Computed properties of LaHTeS (Pm)

LaHTeS was derived from YHSe2 (P21/m) by replacing 50% of the Se by Te in an ordered pattern, then replacing Y by La, then replacing Se by S.

How was it computed?
The geometry is from PBEsol (our DFT code, 420 eV cutoff) under symmetry constraints. Values from the hybrid HSE06 (our DFT code) and the machine-learned potential MACE-MPA-0 follow a separate relaxation.

Computing times, on virtual CPUs of a shared AMD EPYC server
Method | k-points | One run
PBEsol (our DFT code) | 4×5×3 | 20 s on 1 CPU
r2SCAN (VASP) | 4×5×3 | not given
MS1 (VASP) | 4×5×3 | not given
HSE06 (our DFT code) | 3×4×2 | 81 s on 1 CPU
RPA@r2SCAN (VASP) | n/a | not given
MACE-MPA-0 | n/a | under 1 s on 1 CPU
One run is the wall time to compute the 8-atom cell from scratch, at fixed geometry with those k-points, plus any analysis of its bands, orbitals and charges, which differs between methods. Semilocal runs correct the energies, forces and stresses of HSE06 (our DFT code) for a coarse k-mesh, and a single run's time leaves them out. The RPA's time for a cell covers about twenty starts of its program, on the primitive cell and several k-meshes, which count as one run.

Spin-orbit coupling is left out of the properties listed below, though the crystal holds Te. The formation energy's elemental references include the S8 molecule. The HSE06 k-mesh is coarse, which can put its gap about 0.05 eV off.

Where are the atoms?
{"space_group": "Pm (No. 6)", "abc_angstrom": [6.061, 4.504, 7.348], "angles": [90, 90.64, 90], "sites": [["H", "1b", 0.7684, 0.5, 0.0819], ["H", "1a", 0.9743, 0, 0.138], ["Te", "1b", 0.8544, 0.5, 0.3931], ["S", "1a", 0.3467, 0, 0.5161], ["Te", "1b", 0.62, 0.5, 0.8802], ["S", "1a", 0.1614, 0, 0.0353], ["La", "1b", 0.3489, 0.5, 0.2746], ["La", "1a", 0.9259, 0, 0.6809]]}

What does the calculation predict?
Property | Method and value
Band gap (eV) | PBEsol gives 1.75, HSE06 gives 2.70
Formation energy (eV/atom) | PBEsol gives −1.107, HSE06 gives −1.266, MACE-MPA-0 gives −1.150
Volume per atom (Å³) | PBEsol gives 25.07, HSE06 gives 26.57, MACE-MPA-0 gives 26.96
Mean static permittivity | PBEsol gives 14.4

In PBEsol the gap is direct; the valence edge is mainly Te p and S p.

What is known of its stability?
At 0 K, PBEsol finds no imaginary vibration at the zone centre. The RPA's numerical error is about 5 meV per atom in a crystal with a clear gap and 15 in one without, or at times three times that, so it doesn't resolve smaller differences. In RPA@r2SCAN (VASP), at the PBEsol geometry and so with some strain energy, this crystal's formation energy from the elements is −1.218 eV/atom.